Crystal record: Mg3Ag (Immm)

Mg3Ag was derived from Mg (P63/mmc) by replacing 25% of the Mg by Ag in an ordered pattern.

How was it computed?
The geometry is from PBE (VASP, 450 eV cutoff) under symmetry constraints. Values from the machine-learned potential MACE-MPA-0 follow a separate relaxation.

Computing times, on virtual CPUs of a shared server
Method | k-points | Work | Runs | Total CPU time
PBE (VASP) | 18×18×18 | 5 cells of 4 atoms, relaxed, some with plasma energy | 60 | 15 h
r2SCAN (VASP) | 18×18×18 | 3 cells of 4 atoms, fixed geometry | 6 | 88 min
MACE-MPA-0 | n/a | 3 cells of 4 atoms, relaxed, some with phonons and elastic constants | 36 | 0.5 min
This crystal was computed as one of a series. A total includes any relaxation, mostly from another method's geometry, and further runs for band edges, spin states, other properties or references, whose cells and meshes can differ.

The cell's proportions changed by 23% as it relaxed. The plasma energy is the unscreened one, from the bands' slopes on the Fermi surface, which was sampled on a fine grid of its own, and not on the k-mesh. It is not the plasmon's energy, which is shifted by transitions between bands. Among metals that have been measured, Drude fits to optical data mostly come within 10% of such values for simple and noble metals. They are up to about 40% lower for transition metals and their compounds, and lower still for strongly correlated ones. The mean over directions is a root mean square. The product ρλ of resistivity and mean free path follows from the Fermi surface alone, which was sampled on a fine grid of its own, and not on the k-mesh. It assumes one mean free path λ for all electrons, and gives neither ρ nor λ by itself. The smaller it is, the less resistivity a thin film's or wire's surfaces add. As a guide to real films it is rough: among metals that have been measured, fits to resistivity against thickness match it for some, and are larger for most, at times tenfold. The mean over directions is a harmonic one.

Where are the atoms?
{"space_group": "Immm (No. 71)", "abc_angstrom": [3.442, 4.863, 9.749], "angles": [90, 90, 90], "sites": [["Ag", "2a", 0, 0, 0], ["Mg", "2c", 0, 0, 0.5], ["Mg", "4j", 0.5, 0, 0.2298]]}

What is known of its stability?
At 0 K, MACE-MPA-0 finds a vibration that is very soft or unstable.

What does the calculation predict?
Property | Method and value
Formation energy (eV/atom) | PBE gives −0.109, MACE-MPA-0 gives −0.106
Volume per atom (Å³) | PBE gives 20.40, MACE-MPA-0 gives 20.39
Drude plasma energy (mean over directions), in eV | PBE gives 6.69
Resistivity times mean free path, ρλ (mean over directions), in 10⁻¹⁶ Ω m² | PBE gives 12.65

It has no band gap in PBE.